Relaxed structures: AgCuCoSn

Hydrostatic pressure was applied to AgCuCoSn. The atoms and the lattice relaxed at each pressure.

AgCuCoSn (F-43m), at 2.5 GPa, spin-polarized, relaxed in PBEsol (VASP):
{"group": "F-43m", "cell": {"a": 6.134}, "sites": [["Ag", "4c", 0.25, 0.25, 0.25], ["Co", "4d", 0.25, 0.25, 0.75], ["Cu", "4b", 0, 0, 0.5], ["Sn", "4a", 0, 0, 0]]}

AgCuCoSn (F-43m), at 5 GPa, spin-polarized, relaxed in PBEsol (VASP):
{"group": "F-43m", "cell": {"a": 6.099}, "sites": [["Ag", "4c", 0.25, 0.25, 0.25], ["Co", "4d", 0.25, 0.25, 0.75], ["Cu", "4b", 0, 0, 0.5], ["Sn", "4a", 0, 0, 0]]}

AgCuCoSn (F-43m), at 7.5 GPa, spin-polarized, relaxed in PBEsol (VASP):
{"group": "F-43m", "cell": {"a": 6.07}, "sites": [["Ag", "4c", 0.25, 0.25, 0.25], ["Co", "4d", 0.25, 0.25, 0.75], ["Cu", "4b", 0, 0, 0.5], ["Sn", "4a", 0, 0, 0]]}

AgCuCoSn (F-43m), at 10 GPa, spin-polarized, relaxed in PBEsol (VASP):
{"group": "F-43m", "cell": {"a": 6.043}, "sites": [["Ag", "4c", 0.25, 0.25, 0.25], ["Co", "4d", 0.25, 0.25, 0.75], ["Cu", "4b", 0, 0, 0.5], ["Sn", "4a", 0, 0, 0]]}
